Relaxed structures from a DFT study of interstitial Al in WSe2 (P63/mmc)

They can include metastable forms and reference structures, such as a clean host or a free molecule. Learned potentials proposed many of the starting structures, and made any amorphous part.

A periodic cell (AlSe36W18, charge +3), relaxed in r2SCAN+rVV10:
55
Lattice="9.9001 0 0 4.95 8.5737 0 0 0 13.1509" pbc="T T T"
Al 14.839 8.568 0.008
Se 4.951 0.96 1.635
Se 3.302 3.816 1.634
Se 6.601 3.817 1.631
Se 9.905 3.829 1.644
Se 8.264 6.67 1.644
Se 11.545 6.671 1.643
Se 1.649 0.959 1.664
Se 8.256 0.967 1.657
Se 4.958 6.672 1.657
W 3.318 1.916 3.3
W 6.572 1.912 3.301
W 9.896 1.925 3.316
W 4.941 4.738 3.3
W 8.238 4.759 3.305
W 11.558 4.762 3.305
W 6.613 7.612 3.315
W 9.899 7.632 3.303
W 13.184 7.615 3.31
Se 1.662 0.964 4.959
Se 4.952 0.969 4.974
Se 8.243 0.964 4.959
Se 3.312 3.811 4.974
Se 6.592 3.81 4.972
Se 9.904 3.824 4.97
Se 4.952 6.662 4.959
Se 8.26 6.67 4.97
Se 11.552 6.674 4.969
Se 3.3 1.901 8.176
Se 6.59 1.903 8.174
Se 9.898 1.912 8.184
Se 4.946 4.749 8.174
Se 8.258 4.764 8.173
Se 11.537 4.762 8.171
Se 6.608 7.61 8.184
Se 9.897 7.605 8.171
Se 13.187 7.609 8.186
W 4.952 0.942 9.841
W 1.666 0.959 9.833
W 8.238 0.963 9.828
W 3.293 3.813 9.84
W 6.612 3.814 9.838
W 9.908 3.833 9.845
W 4.956 6.649 9.828
W 8.276 6.662 9.844
W 11.53 6.657 9.845
Se 3.305 1.904 11.5
Se 6.588 1.905 11.5
Se 9.895 1.896 11.486
Se 4.947 4.744 11.499
Se 8.247 4.757 11.513
Se 11.547 4.757 11.51
Se 6.592 7.612 11.486
Se 9.897 7.614 11.51
Se 13.202 7.616 11.474

A periodic cell (AlSe36W18, charge +1), relaxed in r2SCAN+rVV10:
55
Lattice="9.9001 0 0 4.95 8.5737 0 0 0 13.1509" pbc="T T T"
Al 14.847 8.571 -0.001
Se 1.686 0.977 1.71
Se 4.955 0.966 1.696
Se 8.223 0.972 1.708
Se 3.314 3.815 1.697
Se 6.591 3.812 1.694
Se 9.9 3.824 1.684
Se 4.948 6.643 1.703
Se 8.255 6.669 1.685
Se 11.544 6.669 1.69
W 8.24 4.76 3.35
W 3.327 1.924 3.381
W 6.578 1.924 3.381
W 9.9 1.915 3.352
W 4.952 4.742 3.386
W 11.552 4.755 3.35
W 6.605 7.62 3.352
W 9.892 7.627 3.351
W 13.189 7.619 3.355
Se 4.955 0.947 5.037
Se 1.655 0.961 5.01
Se 8.255 0.96 5.013
Se 3.299 3.822 5.04
Se 6.605 3.818 5.039
Se 9.9 3.817 5.009
Se 4.954 6.678 5.015
Se 8.251 6.67 5.011
Se 11.546 6.669 5.01
Se 3.303 1.905 8.134
Se 6.599 1.903 8.133
Se 9.896 1.896 8.129
Se 4.95 4.757 8.136
Se 8.244 4.755 8.105
Se 11.551 4.751 8.104
Se 6.595 7.614 8.131
Se 9.894 7.627 8.107
Se 13.194 7.612 8.134
W 4.958 0.947 9.792
W 1.661 0.955 9.789
W 8.244 0.954 9.792
W 3.298 3.819 9.794
W 6.609 3.814 9.794
W 9.897 3.831 9.758
W 11.522 6.65 9.764
W 4.951 6.659 9.792
W 8.272 6.65 9.763
Se 9.902 1.93 11.441
Se 8.258 4.761 11.45
Se 11.536 4.758 11.448
Se 6.627 7.602 11.436
Se 9.894 7.607 11.448
Se 13.163 7.597 11.433
Se 3.306 1.905 11.454
Se 6.594 1.905 11.459
Se 4.949 4.75 11.46

A periodic cell (AlSe36W18, charge +2, atomic moments summing to 0.8 μB), relaxed in r2SCAN+rVV10:
55
Lattice="9.9001 0 0 4.95 8.5737 0 0 0 13.1509" pbc="T T T"
Se 1.667 0.967 1.685
Se 4.953 0.962 1.666
Se 8.241 0.966 1.68
Se 3.307 3.816 1.666
Se 6.597 3.815 1.663
Se 9.901 3.826 1.664
Se 4.952 6.661 1.677
Se 8.258 6.669 1.664
Se 11.544 6.67 1.667
W 3.322 1.92 3.34
W 6.577 1.919 3.341
W 9.898 1.92 3.336
W 4.948 4.742 3.343
W 8.241 4.761 3.328
W 11.553 4.759 3.328
W 6.609 7.616 3.336
W 9.896 7.628 3.328
W 13.187 7.617 3.336
Se 1.658 0.962 4.987
Se 4.954 0.957 5.005
Se 8.249 0.961 4.989
Se 3.304 3.817 5.006
Se 6.599 3.814 5.006
Se 9.901 3.819 4.991
Se 4.953 6.67 4.989
Se 8.255 6.67 4.992
Se 11.548 6.671 4.991
Se 8.25 4.759 8.139
Se 11.545 4.757 8.138
Se 9.896 7.616 8.139
Se 3.302 1.903 8.153
Se 6.595 1.903 8.152
Se 9.897 1.903 8.155
Se 4.948 4.754 8.153
Se 6.601 7.612 8.155
Se 13.192 7.612 8.158
W 4.954 0.945 9.816
W 1.662 0.956 9.808
W 8.241 0.958 9.808
W 3.297 3.814 9.816
W 6.609 3.813 9.816
W 9.901 3.832 9.801
W 4.952 6.654 9.808
W 8.272 6.655 9.803
W 11.527 6.653 9.804
Se 3.305 1.904 11.477
Se 6.591 1.904 11.48
Se 9.898 1.912 11.467
Se 4.948 4.748 11.48
Se 8.252 4.759 11.482
Se 11.542 4.758 11.478
Se 6.609 7.608 11.464
Se 9.896 7.611 11.478
Se 13.183 7.607 11.459
Al 9.898 -0.001 13.148

A periodic cell (AlSe76W38, charge +3), relaxed in r2SCAN+rVV10:
115
Lattice="-11.5501 -8.5737 0 -13.2001 5.7158 0 -6.6001 0 -13.1509" pbc="T T T"
Al -6.605 -0.002 -13.147
Se -16.498 -7.616 -11.505
Se -24.756 -4.753 -11.515
Se -21.461 -4.746 -11.518
Se -18.146 -4.747 -11.519
Se -14.832 -4.744 -11.517
Se -26.38 -1.896 -11.518
Se -23.098 -1.901 -11.519
Se -19.799 -1.91 -11.515
Se -16.493 -1.908 -11.514
Se -13.195 -1.892 -11.514
Se -9.908 -1.906 -11.518
Se -21.453 0.938 -11.519
Se -18.143 0.935 -11.518
Se -24.74 0.961 -11.515
Se -14.858 0.957 -11.513
Se -11.571 0.963 -11.518
Se -8.248 0.958 -11.505
Se -19.798 3.813 -11.506
Se -16.49 3.808 -11.519
W -14.817 -6.647 -9.852
W -26.406 -3.799 -9.852
W -23.104 -3.8 -9.853
W -19.8 -3.816 -9.851
W -16.493 -3.815 -9.85
W -13.189 -3.798 -9.852
W -21.45 -0.956 -9.852
W -18.147 -0.96 -9.852
W -24.74 -0.946 -9.852
W -14.849 -0.948 -9.851
W -11.543 -0.939 -9.851
W -23.087 1.912 -9.852
W -19.798 1.873 -9.851
W -16.51 1.911 -9.85
W -13.209 1.915 -9.852
W -9.93 1.927 -9.852
W -18.148 -6.646 -9.841
W -8.263 -0.958 -9.841
W -18.133 4.758 -9.841
Se -16.486 -7.61 -8.197
Se -21.459 -4.758 -8.185
Se -18.147 -4.755 -8.18
Se -14.834 -4.756 -8.184
Se -11.54 -4.755 -8.188
Se -26.391 -1.892 -8.183
Se -23.098 -1.901 -8.184
Se -19.799 -1.909 -8.187
Se -16.494 -1.907 -8.187
Se -13.194 -1.894 -8.187
Se -9.901 -1.901 -8.181
Se -21.443 0.947 -8.183
Se -18.153 0.943 -8.183
Se -14.856 0.957 -8.188
Se -11.558 0.968 -8.184
Se -8.261 0.964 -8.197
Se -19.798 3.8 -8.197
Se -16.496 3.813 -8.18
Se -13.204 3.82 -8.187
Se -18.146 -6.679 -4.963
Se -14.854 -6.671 -4.971
Se -11.551 -6.658 -4.956
Se -23.088 -3.822 -4.955
Se -19.792 -3.826 -4.967
Se -16.494 -3.815 -4.963
Se -13.197 -3.802 -4.968
Se -9.907 -3.806 -4.967
Se -21.447 -0.956 -4.97
Se -18.155 -0.964 -4.964
Se -14.855 -0.952 -4.964
Se -8.252 -0.957 -4.967
Se -4.959 -0.967 -4.968
Se -11.551 -0.95 -4.964
Se -19.809 1.897 -4.962
Se -16.516 1.898 -4.967
Se -13.203 1.897 -4.971
Se -9.891 1.9 -4.966
Se -14.864 4.752 -4.954
W -13.216 -7.615 -3.311
W -21.42 -4.785 -3.299
W -18.14 -4.773 -3.299
W -14.84 -4.769 -3.301
W -8.262 -4.77 -3.299
W -11.552 -4.732 -3.3
W -23.086 -1.901 -3.311
W -19.807 -1.92 -3.3
W -16.501 -1.91 -3.3
W -13.203 -1.899 -3.299
W -9.899 -1.902 -3.298
W -6.609 -1.912 -3.298
W -18.16 0.94 -3.298
W -8.246 0.942 -3.298
W -4.943 0.941 -3.299
W -14.856 0.957 -3.301
W -11.549 0.957 -3.299
W -16.533 3.788 -3.299
W -13.2 3.787 -3.311
Se -14.859 -6.667 -1.632
Se -11.55 -6.673 -1.646
Se -23.102 -3.814 -1.647
Se -19.779 -3.821 -1.633
Se -16.491 -3.815 -1.637
Se -13.206 -3.794 -1.633
Se -9.897 -3.797 -1.632
Se -6.61 -3.819 -1.636
Se -21.441 -0.953 -1.633
Se -18.155 -0.966 -1.637
Se -8.251 -0.957 -1.632
Se -4.97 -0.962 -1.632
Se -14.856 -0.95 -1.637
Se -11.55 -0.948 -1.636
Se -16.517 1.886 -1.634
Se -13.203 1.89 -1.632
Se -9.889 1.888 -1.633
Se -6.594 1.895 -1.635
Se -14.85 4.758 -1.648

A periodic cell (AlSe76W38, charge +1), relaxed in r2SCAN+rVV10:
115
Lattice="-11.5501 -8.5737 0 -13.2001 5.7158 0 -6.6001 0 -13.1509" pbc="T T T"
Se -16.472 -7.601 -11.483
Se -24.753 -4.753 -11.506
Se -21.458 -4.755 -11.502
Se -18.148 -4.752 -11.504
Se -14.837 -4.754 -11.505
Se -26.39 -1.892 -11.503
Se -23.098 -1.9 -11.511
Se -19.799 -1.907 -11.506
Se -16.496 -1.906 -11.511
Se -13.194 -1.895 -11.511
Se -9.903 -1.902 -11.504
Se -21.446 0.947 -11.503
Se -18.151 0.946 -11.505
Se -24.742 0.96 -11.505
Se -14.855 0.959 -11.511
Se -11.557 0.967 -11.505
Se -8.275 0.975 -11.481
Se -19.798 3.783 -11.48
Se -16.493 3.812 -11.503
W -18.147 -6.653 -9.831
W -14.815 -6.643 -9.813
W -26.401 -3.798 -9.84
W -23.102 -3.8 -9.841
W -19.803 -3.811 -9.84
W -16.491 -3.809 -9.842
W -13.194 -3.798 -9.843
W -21.451 -0.953 -9.842
W -18.145 -0.954 -9.844
W -8.257 -0.952 -9.831
W -24.741 -0.947 -9.841
W -14.848 -0.947 -9.848
W -11.548 -0.939 -9.842
W -23.091 1.91 -9.84
W -19.798 1.872 -9.812
W -16.505 1.906 -9.841
W -13.206 1.911 -9.844
W -9.931 1.93 -9.812
W -18.14 4.763 -9.83
Se -16.489 -7.611 -8.172
Se -18.146 -4.753 -8.173
Se -11.545 -4.754 -8.179
Se -21.458 -4.744 -8.163
Se -14.837 -4.742 -8.166
Se -26.382 -1.898 -8.164
Se -23.098 -1.9 -8.175
Se -19.797 -1.904 -8.18
Se -16.493 -1.903 -8.181
Se -13.198 -1.893 -8.182
Se -9.904 -1.9 -8.173
Se -21.456 0.942 -8.164
Se -18.141 0.94 -8.165
Se -14.853 0.955 -8.181
Se -11.568 0.96 -8.165
Se -8.256 0.963 -8.172
Se -19.799 3.805 -8.172
Se -16.495 3.811 -8.172
Se -13.203 3.817 -8.18
Se -18.147 -6.674 -4.972
Se -14.855 -6.669 -4.979
Se -11.551 -6.663 -4.98
Se -23.094 -3.821 -4.979
Se -19.782 -3.817 -4.986
Se -16.497 -3.813 -4.97
Se -13.209 -3.797 -4.986
Se -9.894 -3.8 -4.987
Se -21.446 -0.957 -4.979
Se -18.152 -0.964 -4.97
Se -14.857 -0.954 -4.97
Se -11.553 -0.953 -4.972
Se -8.252 -0.958 -4.977
Se -4.968 -0.96 -4.987
Se -19.805 1.896 -4.972
Se -16.513 1.885 -4.986
Se -13.204 1.895 -4.979
Se -9.892 1.887 -4.988
Se -14.861 4.753 -4.979
W -13.21 -7.621 -3.321
W -21.418 -4.787 -3.34
W -18.144 -4.769 -3.308
W -14.845 -4.764 -3.31
W -8.259 -4.767 -3.312
W -11.552 -4.729 -3.34
W -23.093 -1.906 -3.321
W -19.802 -1.919 -3.309
W -16.502 -1.91 -3.303
W -13.205 -1.903 -3.308
W -9.899 -1.904 -3.31
W -6.609 -1.911 -3.31
W -18.156 0.941 -3.308
W -8.248 0.942 -3.31
W -4.949 0.94 -3.312
W -14.859 0.951 -3.309
W -11.547 0.953 -3.312
W -16.535 3.786 -3.339
W -13.203 3.796 -3.32
Se -11.552 -6.641 -1.671
Se -23.075 -3.832 -1.67
Se -14.878 4.743 -1.669
Se -14.857 -6.67 -1.648
Se -19.793 -3.824 -1.646
Se -16.495 -3.817 -1.641
Se -13.199 -3.803 -1.646
Se -9.904 -3.805 -1.649
Se -6.608 -3.818 -1.646
Se -21.447 -0.955 -1.648
Se -18.156 -0.963 -1.641
Se -14.854 -0.952 -1.641
Se -11.55 -0.951 -1.646
Se -8.252 -0.957 -1.64
Se -4.96 -0.965 -1.648
Se -16.513 1.897 -1.646
Se -13.202 1.894 -1.648
Se -9.892 1.897 -1.649
Se -6.597 1.895 -1.646
Al 0 0 0

A periodic cell (AlSe76W38, charge +2, atomic moments summing to 0.8 μB), relaxed in r2SCAN+rVV10:
115
Lattice="-11.5501 -8.5737 0 -13.2001 5.7158 0 -6.6001 0 -13.1509" pbc="T T T"
Se -16.483 -7.606 -11.486
Se -24.754 -4.753 -11.503
Se -21.46 -4.749 -11.502
Se -18.148 -4.748 -11.504
Se -14.835 -4.748 -11.504
Se -26.384 -1.894 -11.503
Se -23.098 -1.9 -11.506
Se -19.799 -1.908 -11.502
Se -16.495 -1.907 -11.505
Se -13.195 -1.894 -11.504
Se -9.908 -1.904 -11.504
Se -21.45 0.942 -11.503
Se -18.146 0.94 -11.504
Se -24.742 0.96 -11.503
Se -14.856 0.958 -11.504
Se -11.565 0.965 -11.503
Se -8.264 0.967 -11.485
Se -19.799 3.797 -11.486
Se -16.491 3.81 -11.504
W -18.148 -6.649 -9.83
W -14.816 -6.644 -9.825
W -26.403 -3.799 -9.838
W -23.103 -3.8 -9.839
W -19.801 -3.812 -9.837
W -16.492 -3.812 -9.839
W -13.192 -3.799 -9.84
W -21.45 -0.955 -9.839
W -18.145 -0.957 -9.84
W -8.26 -0.955 -9.83
W -24.741 -0.946 -9.839
W -14.848 -0.947 -9.841
W -11.546 -0.939 -9.839
W -23.09 1.911 -9.839
W -19.797 1.873 -9.825
W -16.507 1.909 -9.839
W -13.207 1.913 -9.84
W -9.931 1.929 -9.824
W -18.137 4.761 -9.83
Se -16.488 -7.611 -8.179
Se -21.458 -4.752 -8.166
Se -18.146 -4.755 -8.17
Se -11.543 -4.755 -8.176
Se -14.836 -4.749 -8.167
Se -26.387 -1.895 -8.166
Se -23.098 -1.9 -8.171
Se -19.797 -1.906 -8.176
Se -16.494 -1.905 -8.177
Se -13.196 -1.894 -8.177
Se -9.902 -1.901 -8.171
Se -21.449 0.946 -8.167
Se -18.147 0.942 -8.167
Se -14.855 0.957 -8.177
Se -11.563 0.964 -8.167
Se -8.258 0.963 -8.179
Se -19.799 3.803 -8.179
Se -16.496 3.813 -8.17
Se -13.204 3.819 -8.176
Se -18.147 -6.677 -4.975
Se -14.854 -6.671 -4.981
Se -11.552 -6.661 -4.972
Se -23.092 -3.821 -4.973
Se -19.788 -3.822 -4.984
Se -16.496 -3.815 -4.974
Se -13.204 -3.8 -4.984
Se -9.901 -3.804 -4.984
Se -21.448 -0.957 -4.98
Se -18.155 -0.964 -4.974
Se -14.857 -0.953 -4.974
Se -11.553 -0.951 -4.975
Se -8.253 -0.958 -4.98
Se -4.964 -0.963 -4.985
Se -19.808 1.897 -4.975
Se -16.515 1.891 -4.984
Se -13.204 1.897 -4.981
Se -9.892 1.894 -4.985
Se -14.862 4.753 -4.972
W -13.214 -7.618 -3.321
W -21.42 -4.787 -3.327
W -18.143 -4.771 -3.311
W -14.844 -4.767 -3.312
W -8.26 -4.769 -3.312
W -11.553 -4.73 -3.326
W -23.09 -1.903 -3.322
W -19.805 -1.919 -3.312
W -16.502 -1.91 -3.31
W -13.205 -1.901 -3.311
W -9.9 -1.903 -3.312
W -6.609 -1.912 -3.312
W -18.159 0.941 -3.311
W -8.248 0.942 -3.312
W -4.948 0.941 -3.313
W -14.858 0.954 -3.312
W -11.549 0.955 -3.314
W -16.535 3.786 -3.326
W -13.202 3.791 -3.321
Se -11.551 -6.655 -1.665
Se -23.087 -3.825 -1.666
Se -14.868 4.748 -1.665
Se -14.86 -6.668 -1.647
Se -19.786 -3.823 -1.648
Se -16.494 -3.816 -1.647
Se -13.204 -3.798 -1.647
Se -9.9 -3.8 -1.648
Se -6.609 -3.818 -1.648
Se -21.443 -0.953 -1.647
Se -18.155 -0.964 -1.647
Se -14.856 -0.951 -1.647
Se -8.252 -0.958 -1.645
Se -4.966 -0.963 -1.648
Se -11.551 -0.95 -1.649
Se -16.516 1.89 -1.647
Se -13.203 1.891 -1.647
Se -9.891 1.891 -1.649
Se -6.597 1.895 -1.648
Al -0.001 0 0

A periodic cell (AlSe36W18, charge +3), relaxed in r2SCAN+rVV10:
55
Lattice="9.9001 0 0 4.95 8.5737 0 0 0 13.1509" pbc="T T T"
Al 3.298 1.911 0.48
Se 1.543 0.891 1.685
Se 5.067 0.884 1.668
Se 8.251 0.961 1.685
Se 6.62 3.824 1.665
Se 9.885 3.823 1.661
Se 3.299 3.955 1.667
Se 4.957 6.667 1.683
Se 8.252 6.651 1.66
Se 11.545 6.668 1.672
W 3.299 1.905 3.33
W 6.613 1.936 3.345
W 9.878 1.937 3.348
W 4.985 4.758 3.345
W 8.25 4.762 3.336
W 11.508 4.762 3.345
W 6.617 7.584 3.347
W 9.878 7.584 3.344
W 13.192 7.615 3.341
Se 1.66 0.958 4.985
Se 4.945 0.956 4.982
Se 8.248 0.957 5.008
Se 3.301 3.806 4.982
Se 6.611 3.817 5.023
Se 9.894 3.817 5.027
Se 4.953 6.665 5.009
Se 8.253 6.66 5.027
Se 11.545 6.666 5.011
Se 6.614 1.906 8.145
Se 9.883 1.903 8.145
Se 4.96 4.773 8.144
Se 11.537 4.774 8.142
Se 6.591 7.606 8.145
Se 9.904 7.603 8.142
Se 3.301 1.905 8.191
Se 8.251 4.763 8.178
Se 13.196 7.616 8.171
W 1.59 0.918 9.8
W 5.021 0.913 9.801
W 8.252 0.963 9.826
W 6.592 3.806 9.822
W 9.919 3.804 9.822
W 3.301 3.893 9.801
W 4.961 6.665 9.825
W 8.253 6.69 9.822
W 11.542 6.664 9.825
Se 3.302 1.906 11.306
Se 6.61 1.903 11.49
Se 9.889 1.901 11.488
Se 4.955 4.769 11.49
Se 8.251 4.762 11.474
Se 11.539 4.77 11.495
Se 6.592 7.61 11.49
Se 9.903 7.605 11.496
Se 13.196 7.616 11.484

A periodic cell (AlSe36W18, charge +3), relaxed in HSE06:
55
Lattice="9.9001 0 0 4.95 8.5737 0 0 0 13.1509" pbc="T T T"
Al 14.842 8.57 0.003
Se 4.951 0.956 1.643
Se 3.299 3.816 1.642
Se 6.603 3.817 1.639
Se 1.641 0.953 1.666
Se 8.264 0.959 1.659
Se 9.902 3.827 1.651
Se 4.956 6.683 1.659
Se 8.26 6.669 1.651
Se 11.546 6.671 1.65
W 3.316 1.916 3.294
W 6.575 1.912 3.295
W 9.897 1.924 3.316
W 4.942 4.742 3.295
W 8.241 4.761 3.303
W 11.554 4.763 3.302
W 6.612 7.612 3.316
W 9.899 7.629 3.301
W 13.186 7.616 3.312
Se 1.662 0.963 4.948
Se 8.242 0.963 4.949
Se 4.951 6.661 4.949
Se 4.952 0.969 4.958
Se 3.311 3.81 4.958
Se 6.591 3.809 4.957
Se 9.903 3.823 4.96
Se 8.258 6.67 4.96
Se 11.551 6.673 4.958
Se 3.3 1.901 8.186
Se 6.591 1.903 8.184
Se 9.899 1.913 8.194
Se 4.947 4.751 8.184
Se 8.258 4.764 8.188
Se 11.538 4.763 8.187
Se 6.609 7.61 8.194
Se 9.898 7.605 8.187
Se 13.188 7.61 8.196
W 4.951 0.945 9.843
W 1.664 0.957 9.832
W 8.239 0.963 9.827
W 3.296 3.811 9.842
W 6.608 3.812 9.841
W 4.955 6.65 9.827
W 8.273 6.662 9.85
W 9.907 3.831 9.85
W 11.533 6.657 9.851
Se 3.304 1.903 11.493
Se 6.59 1.904 11.494
Se 9.895 1.888 11.484
Se 4.948 4.748 11.493
Se 8.246 4.756 11.505
Se 11.55 4.757 11.503
Se 6.585 7.617 11.485
Se 9.898 7.617 11.502
Se 13.21 7.621 11.475

A periodic cell (AlSe36W18, charge +2, net moment 1 μB), relaxed in HSE06:
55
Lattice="9.9001 0 0 4.95 8.5737 0 0 0 13.1509" pbc="T T T"
Se 1.664 0.965 1.692
Se 4.954 0.962 1.675
Se 8.242 0.964 1.687
Se 3.307 3.816 1.675
Se 6.598 3.815 1.671
Se 9.901 3.826 1.673
Se 4.951 6.663 1.684
Se 8.259 6.669 1.674
Se 11.544 6.67 1.676
W 3.32 1.919 3.335
W 6.577 1.918 3.336
W 9.896 1.918 3.329
W 4.948 4.742 3.338
W 8.24 4.76 3.325
W 11.551 4.759 3.325
W 6.606 7.616 3.33
W 9.895 7.627 3.325
W 13.187 7.617 3.33
Se 1.658 0.962 4.971
Se 4.954 0.959 4.99
Se 8.248 0.961 4.973
Se 3.305 3.816 4.991
Se 6.599 3.814 4.991
Se 9.901 3.819 4.977
Se 4.953 6.67 4.974
Se 8.254 6.671 4.978
Se 11.549 6.671 4.977
Se 3.301 1.902 8.168
Se 6.596 1.903 8.167
Se 9.897 1.904 8.17
Se 4.948 4.755 8.167
Se 8.251 4.76 8.154
Se 11.544 4.757 8.154
Se 6.601 7.612 8.171
Se 9.896 7.615 8.155
Se 13.192 7.612 8.174
W 4.955 0.947 9.819
W 1.662 0.957 9.815
W 8.243 0.958 9.815
W 3.298 3.815 9.819
W 6.609 3.813 9.819
W 9.902 3.831 9.806
W 4.954 6.656 9.815
W 8.272 6.656 9.808
W 11.53 6.655 9.809
Se 3.306 1.904 11.468
Se 6.591 1.905 11.471
Se 9.899 1.911 11.46
Se 4.949 4.748 11.471
Se 8.251 4.758 11.473
Se 11.543 4.757 11.469
Se 6.608 7.61 11.458
Se 9.896 7.612 11.469
Se 13.186 7.608 11.452
Al 9.898 -0.001 13.148

A periodic cell (AlSe36W18, charge +1), relaxed in HSE06:
55
Lattice="9.9001 0 0 4.95 8.5737 0 0 0 13.1509" pbc="T T T"
Se 1.687 0.977 1.719
Se 4.955 0.967 1.707
Se 8.221 0.972 1.717
Se 3.315 3.815 1.708
Se 6.591 3.812 1.705
Se 9.9 3.825 1.695
Se 4.948 6.642 1.712
Se 8.256 6.669 1.696
Se 11.543 6.668 1.7
W 9.898 1.913 3.346
W 8.239 4.759 3.348
W 11.551 4.755 3.348
W 6.603 7.62 3.347
W 9.891 7.626 3.35
W 3.324 1.922 3.377
W 6.578 1.922 3.378
W 4.952 4.743 3.383
W 13.189 7.619 3.35
Se 4.955 0.948 5.023
Se 1.655 0.961 4.996
Se 8.255 0.959 5
Se 3.3 3.822 5.025
Se 6.604 3.818 5.025
Se 9.9 3.816 4.995
Se 4.954 6.678 5.001
Se 8.25 6.671 4.997
Se 11.547 6.669 4.996
Se 3.303 1.905 8.148
Se 6.6 1.903 8.147
Se 9.896 1.895 8.143
Se 4.949 4.758 8.149
Se 8.245 4.756 8.12
Se 11.55 4.751 8.119
Se 6.595 7.614 8.144
Se 9.894 7.625 8.121
Se 13.195 7.613 8.148
W 4.959 0.947 9.794
W 1.66 0.955 9.794
W 8.247 0.954 9.798
W 3.299 3.819 9.796
W 6.61 3.815 9.796
W 9.898 3.83 9.762
W 4.952 6.661 9.798
W 8.271 6.651 9.766
W 11.525 6.652 9.767
Se 3.306 1.905 11.444
Se 6.593 1.905 11.448
Se 9.902 1.931 11.432
Se 4.949 4.749 11.449
Se 8.258 4.761 11.439
Se 11.535 4.758 11.436
Se 6.628 7.602 11.427
Se 9.894 7.607 11.437
Se 13.163 7.596 11.424
Al 14.847 8.572 13.149

A periodic cell (AlSe36W18, charge +3), relaxed in DD-RSH-CAM:
55
Lattice="9.9001 0 0 4.95 8.5737 0 0 0 13.1509" pbc="T T T"
Al 14.842 8.57 0.003
Se 4.951 0.958 1.64
Se 3.3 3.816 1.639
Se 6.603 3.817 1.636
Se 9.902 3.827 1.648
Se 8.261 6.67 1.648
Se 11.546 6.671 1.648
Se 1.642 0.954 1.666
Se 8.262 0.96 1.659
Se 4.957 6.682 1.659
W 3.317 1.916 3.296
W 6.575 1.912 3.298
W 9.897 1.924 3.318
W 4.942 4.741 3.297
W 8.24 4.761 3.305
W 11.555 4.763 3.304
W 6.612 7.612 3.317
W 9.899 7.63 3.302
W 13.186 7.616 3.313
Se 1.662 0.964 4.955
Se 4.952 0.969 4.965
Se 8.242 0.964 4.956
Se 3.311 3.81 4.965
Se 6.591 3.809 4.963
Se 9.903 3.823 4.966
Se 4.952 6.662 4.955
Se 8.259 6.67 4.965
Se 11.551 6.673 4.964
Se 3.3 1.901 8.181
Se 6.59 1.903 8.178
Se 9.899 1.913 8.188
Se 4.947 4.75 8.178
Se 8.258 4.764 8.182
Se 11.538 4.763 8.18
Se 6.609 7.61 8.187
Se 9.897 7.605 8.18
Se 13.187 7.61 8.19
W 4.951 0.944 9.842
W 1.664 0.958 9.83
W 8.238 0.963 9.826
W 3.295 3.812 9.841
W 6.609 3.813 9.839
W 9.908 3.831 9.848
W 4.955 6.65 9.825
W 8.274 6.662 9.847
W 11.532 6.657 9.849
Se 3.304 1.903 11.496
Se 6.59 1.904 11.496
Se 9.895 1.89 11.484
Se 4.948 4.747 11.496
Se 8.246 4.756 11.508
Se 11.549 4.757 11.505
Se 6.587 7.616 11.484
Se 9.898 7.616 11.505
Se 13.209 7.62 11.474

A periodic cell (AlSe36W18, charge +2, net moment 1 μB), relaxed in DD-RSH-CAM:
55
Lattice="9.9001 0 0 4.95 8.5737 0 0 0 13.1509" pbc="T T T"
Se 1.665 0.966 1.691
Se 4.954 0.962 1.672
Se 8.242 0.965 1.686
Se 3.307 3.817 1.672
Se 6.598 3.815 1.668
Se 9.901 3.826 1.67
Se 4.951 6.662 1.683
Se 8.259 6.669 1.67
Se 11.544 6.67 1.673
W 3.32 1.919 3.336
W 6.577 1.918 3.337
W 9.896 1.918 3.331
W 4.947 4.742 3.339
W 8.24 4.76 3.326
W 11.552 4.759 3.326
W 6.607 7.615 3.331
W 9.895 7.627 3.326
W 13.187 7.617 3.331
Se 1.658 0.962 4.976
Se 4.954 0.959 4.995
Se 8.249 0.962 4.979
Se 3.306 3.817 4.996
Se 6.599 3.814 4.996
Se 9.902 3.819 4.982
Se 4.953 6.67 4.98
Se 8.255 6.671 4.983
Se 11.549 6.671 4.982
Se 8.251 4.76 8.148
Se 11.544 4.757 8.148
Se 9.895 7.615 8.149
Se 3.301 1.902 8.162
Se 6.595 1.903 8.161
Se 9.897 1.904 8.164
Se 4.948 4.755 8.162
Se 6.601 7.612 8.165
Se 13.191 7.612 8.168
W 4.955 0.946 9.818
W 1.663 0.957 9.813
W 8.243 0.958 9.813
W 3.298 3.815 9.819
W 6.609 3.814 9.818
W 9.902 3.832 9.805
W 4.953 6.656 9.814
W 8.272 6.656 9.807
W 11.529 6.655 9.808
Se 3.305 1.904 11.471
Se 6.591 1.904 11.474
Se 9.898 1.911 11.461
Se 4.948 4.747 11.474
Se 8.251 4.758 11.476
Se 11.542 4.757 11.472
Se 6.608 7.609 11.459
Se 9.896 7.611 11.472
Se 13.185 7.608 11.453
Al 9.898 -0.001 13.148
